Relaxed structures: Ti4BN2

In Ti4BN2, one B atom in 6 was replaced by C, S or Se. All runs used one cell of 42 atoms, in which the atoms and the lattice relaxed.

Ti4BN2 (Cmcm), relaxed in r2SCAN:
{"group": "Cmcm", "cell": {"a": 3.046, "b": 9.882, "c": 10.214}, "sites": [["B", "4c", 0, 0.1063, 0.25], ["N", "8f", 0, 0.3642, 0.0632], ["Ti", "4a", 0, 0, 0], ["Ti", "4c", 0, 0.442, 0.25], ["Ti", "8f", 0, 0.2698, 0.6158]]}

Ti4BN2 (Cmcm), relaxed in PBEsol:
{"group": "Cmcm", "cell": {"a": 3.018, "b": 9.822, "c": 10.156}, "sites": [["B", "4c", 0, 0.1074, 0.25], ["N", "8f", 0, 0.3642, 0.0634], ["Ti", "4a", 0, 0, 0], ["Ti", "4c", 0, 0.4422, 0.25], ["Ti", "8f", 0, 0.2694, 0.6154]]}

Ti4BN2 (Cmcm), relaxed in r2SCAN+D3(BJ)-ATM:
{"group": "Cmcm", "cell": {"a": 3.037, "b": 9.852, "c": 10.187}, "sites": [["B", "4c", 0, 0.1064, 0.25], ["N", "8f", 0, 0.3642, 0.0632], ["Ti", "4a", 0, 0, 0], ["Ti", "4c", 0, 0.4421, 0.25], ["Ti", "8f", 0, 0.2699, 0.6159]]}

C substituting for B in Ti4BN2 (Cmcm), 1 in 6, relaxed in r2SCAN:
{"group": "Amm2", "cell": {"a": 10.183, "b": 9.126, "c": 9.862}, "sites": [["B", "2b", 0.5, 0, 0.2276], ["B", "4d", 0, 0.1665, 0.9387], ["B", "4e", 0.5, 0.1666, 0.727], ["C", "2a", 0, 0, 0.4363], ["N", "4c", 0.185, 0, 0.6967], ["N", "4c", 0.3128, 0, 0.9693], ["N", "8f", 0.1855, 0.1671, 0.1976], ["N", "8f", 0.3125, 0.1665, 0.4695], ["Ti", "2a", 0, 0, 0.7774], ["Ti", "2b", 0.5, 0, 0.8918], ["Ti", "4c", 0.1337, 0, 0.0634], ["Ti", "4c", 0.2525, 0, 0.3324], ["Ti", "4c", 0.3652, 0, 0.6036], ["Ti", "4d", 0, 0.1626, 0.2803], ["Ti", "4e", 0.5, 0.1671, 0.3918], ["Ti", "8f", 0.1319, 0.1659, 0.5612], ["Ti", "8f", 0.2491, 0.1667, 0.8332], ["Ti", "8f", 0.3653, 0.167, 0.1037]]}

C substituting for B in Ti4BN2 (Cmcm), 1 in 6, relaxed in PBEsol:
{"group": "Amm2", "cell": {"a": 10.12, "b": 9.053, "c": 9.796}, "sites": [["B", "2b", 0.5, 0, 0.2264], ["B", "4d", 0, 0.1663, 0.9396], ["B", "4e", 0.5, 0.1665, 0.7259], ["C", "2a", 0, 0, 0.4377], ["N", "4c", 0.185, 0, 0.6969], ["N", "4c", 0.3128, 0, 0.9692], ["N", "8f", 0.1854, 0.1672, 0.1976], ["N", "8f", 0.3125, 0.1665, 0.4694], ["Ti", "2a", 0, 0, 0.7779], ["Ti", "2b", 0.5, 0, 0.8916], ["Ti", "4c", 0.1339, 0, 0.0639], ["Ti", "4c", 0.2515, 0, 0.3327], ["Ti", "4c", 0.3648, 0, 0.6031], ["Ti", "4d", 0, 0.1626, 0.2808], ["Ti", "4e", 0.5, 0.1671, 0.3915], ["Ti", "8f", 0.1321, 0.1656, 0.5616], ["Ti", "8f", 0.2489, 0.1666, 0.8332], ["Ti", "8f", 0.3648, 0.167, 0.1032]]}

C substituting for B in Ti4BN2 (Cmcm), 1 in 6, relaxed in r2SCAN+D3(BJ)-ATM:
{"group": "Amm2", "cell": {"a": 10.156, "b": 9.101, "c": 9.832}, "sites": [["B", "2b", 0.5, 0, 0.2276], ["B", "4d", 0, 0.1665, 0.9387], ["B", "4e", 0.5, 0.1666, 0.727], ["C", "2a", 0, 0, 0.4365], ["N", "4c", 0.185, 0, 0.6967], ["N", "4c", 0.3128, 0, 0.9692], ["N", "8f", 0.1856, 0.1671, 0.1976], ["N", "8f", 0.3124, 0.1665, 0.4695], ["Ti", "2a", 0, 0, 0.7774], ["Ti", "2b", 0.5, 0, 0.8917], ["Ti", "4c", 0.1336, 0, 0.0633], ["Ti", "4c", 0.2523, 0, 0.3324], ["Ti", "4c", 0.3654, 0, 0.6037], ["Ti", "4d", 0, 0.1627, 0.2802], ["Ti", "4e", 0.5, 0.1671, 0.3918], ["Ti", "8f", 0.1318, 0.1659, 0.5612], ["Ti", "8f", 0.2491, 0.1667, 0.8332], ["Ti", "8f", 0.3655, 0.167, 0.1038]]}

S substituting for B in Ti4BN2 (Cmcm), 1 in 6, relaxed in r2SCAN:
{"group": "Amm2", "cell": {"a": 10.232, "b": 9.191, "c": 9.899}, "sites": [["B", "2b", 0.5, 0, 0.2295], ["B", "4d", 0, 0.1653, 0.9383], ["B", "4e", 0.5, 0.1665, 0.7284], ["N", "4c", 0.1864, 0, 0.6957], ["N", "4c", 0.3141, 0, 0.9697], ["N", "8f", 0.1889, 0.166, 0.198], ["N", "8f", 0.3149, 0.1667, 0.4696], ["S", "2a", 0, 0, 0.44], ["Ti", "2a", 0, 0, 0.7746], ["Ti", "2b", 0.5, 0, 0.8913], ["Ti", "4c", 0.1351, 0, 0.0614], ["Ti", "4c", 0.2515, 0, 0.3336], ["Ti", "4c", 0.3671, 0, 0.6056], ["Ti", "4d", 0, 0.1728, 0.2689], ["Ti", "4e", 0.5, 0.1676, 0.3919], ["Ti", "8f", 0.1373, 0.1722, 0.5636], ["Ti", "8f", 0.2497, 0.1653, 0.8338], ["Ti", "8f", 0.3673, 0.1664, 0.1044]]}

S substituting for B in Ti4BN2 (Cmcm), 1 in 6, relaxed in PBEsol:
{"group": "Amm2", "cell": {"a": 10.177, "b": 9.117, "c": 9.824}, "sites": [["B", "2b", 0.5, 0, 0.2278], ["B", "4d", 0, 0.1653, 0.9398], ["B", "4e", 0.5, 0.1665, 0.7268], ["N", "4c", 0.1863, 0, 0.6963], ["N", "4c", 0.3141, 0, 0.9695], ["N", "8f", 0.1888, 0.1659, 0.1981], ["N", "8f", 0.315, 0.1668, 0.4694], ["S", "2a", 0, 0, 0.4414], ["Ti", "2a", 0, 0, 0.7751], ["Ti", "2b", 0.5, 0, 0.891], ["Ti", "4c", 0.1355, 0, 0.0626], ["Ti", "4c", 0.2511, 0, 0.3339], ["Ti", "4c", 0.3664, 0, 0.6044], ["Ti", "4d", 0, 0.1728, 0.2696], ["Ti", "4e", 0.5, 0.1677, 0.3915], ["Ti", "8f", 0.1376, 0.1716, 0.5642], ["Ti", "8f", 0.2499, 0.1655, 0.8336], ["Ti", "8f", 0.3666, 0.1664, 0.1036]]}

S substituting for B in Ti4BN2 (Cmcm), 1 in 6, relaxed in r2SCAN+D3(BJ)-ATM:
{"group": "Amm2", "cell": {"a": 10.205, "b": 9.163, "c": 9.869}, "sites": [["B", "2b", 0.5, 0, 0.2295], ["B", "4d", 0, 0.1652, 0.9383], ["B", "4e", 0.5, 0.1666, 0.7284], ["N", "4c", 0.1864, 0, 0.6957], ["N", "4c", 0.3141, 0, 0.9697], ["N", "8f", 0.189, 0.1659, 0.198], ["N", "8f", 0.3149, 0.1667, 0.4696], ["S", "2a", 0, 0, 0.4399], ["Ti", "2a", 0, 0, 0.7745], ["Ti", "2b", 0.5, 0, 0.8913], ["Ti", "4c", 0.135, 0, 0.0613], ["Ti", "4c", 0.2511, 0, 0.3338], ["Ti", "4c", 0.3673, 0, 0.6056], ["Ti", "4d", 0, 0.1729, 0.2689], ["Ti", "4e", 0.5, 0.1676, 0.3919], ["Ti", "8f", 0.1371, 0.1722, 0.5635], ["Ti", "8f", 0.2495, 0.1653, 0.8338], ["Ti", "8f", 0.3674, 0.1664, 0.1045]]}

Se substituting for B in Ti4BN2 (Cmcm), 1 in 6, relaxed in r2SCAN:
{"group": "Amm2", "cell": {"a": 10.263, "b": 9.235, "c": 9.915}, "sites": [["B", "2b", 0.5, 0, 0.2302], ["B", "4d", 0, 0.1649, 0.9392], ["B", "4e", 0.5, 0.1666, 0.7284], ["N", "4c", 0.1873, 0, 0.6962], ["N", "4c", 0.3147, 0, 0.9697], ["N", "8f", 0.1899, 0.1652, 0.1984], ["N", "8f", 0.3159, 0.1671, 0.4696], ["Se", "2a", 0, 0, 0.4404], ["Ti", "2a", 0, 0, 0.774], ["Ti", "2b", 0.5, 0, 0.8905], ["Ti", "4c", 0.136, 0, 0.0612], ["Ti", "4c", 0.2545, 0, 0.3326], ["Ti", "4c", 0.3676, 0, 0.6055], ["Ti", "4d", 0, 0.1767, 0.2641], ["Ti", "4e", 0.5, 0.1679, 0.3918], ["Ti", "8f", 0.1407, 0.1745, 0.5659], ["Ti", "8f", 0.2508, 0.1649, 0.8339], ["Ti", "8f", 0.3681, 0.166, 0.104]]}

Se substituting for B in Ti4BN2 (Cmcm), 1 in 6, relaxed in PBEsol:
{"group": "Amm2", "cell": {"a": 10.209, "b": 9.164, "c": 9.835}, "sites": [["B", "2b", 0.5, 0, 0.2284], ["B", "4d", 0, 0.1651, 0.9411], ["B", "4e", 0.5, 0.1666, 0.7268], ["N", "4c", 0.1872, 0, 0.6968], ["N", "4c", 0.3148, 0, 0.9694], ["N", "8f", 0.1899, 0.1651, 0.1986], ["N", "8f", 0.3161, 0.1672, 0.4694], ["Se", "2a", 0, 0, 0.4415], ["Ti", "2a", 0, 0, 0.7747], ["Ti", "2b", 0.5, 0, 0.8901], ["Ti", "4c", 0.1365, 0, 0.0625], ["Ti", "4c", 0.2538, 0, 0.3331], ["Ti", "4c", 0.3669, 0, 0.6043], ["Ti", "4d", 0, 0.1769, 0.2645], ["Ti", "4e", 0.5, 0.168, 0.3913], ["Ti", "8f", 0.1411, 0.1738, 0.5665], ["Ti", "8f", 0.251, 0.1652, 0.8338], ["Ti", "8f", 0.3675, 0.1659, 0.1032]]}

Se substituting for B in Ti4BN2 (Cmcm), 1 in 6, relaxed in r2SCAN+D3(BJ)-ATM:
{"group": "Amm2", "cell": {"a": 10.236, "b": 9.207, "c": 9.885}, "sites": [["B", "2b", 0.5, 0, 0.2302], ["B", "4d", 0, 0.1649, 0.9392], ["B", "4e", 0.5, 0.1666, 0.7284], ["N", "4c", 0.1873, 0, 0.6962], ["N", "4c", 0.3147, 0, 0.9697], ["N", "8f", 0.19, 0.1652, 0.1984], ["N", "8f", 0.3159, 0.1671, 0.4696], ["Se", "2a", 0, 0, 0.4402], ["Ti", "2a", 0, 0, 0.774], ["Ti", "2b", 0.5, 0, 0.8906], ["Ti", "4c", 0.1358, 0, 0.0611], ["Ti", "4c", 0.2541, 0, 0.3328], ["Ti", "4c", 0.3678, 0, 0.6056], ["Ti", "4d", 0, 0.1768, 0.2641], ["Ti", "4e", 0.5, 0.1679, 0.3918], ["Ti", "8f", 0.1405, 0.1744, 0.5657], ["Ti", "8f", 0.2506, 0.1649, 0.8339], ["Ti", "8f", 0.3682, 0.166, 0.1041]]}
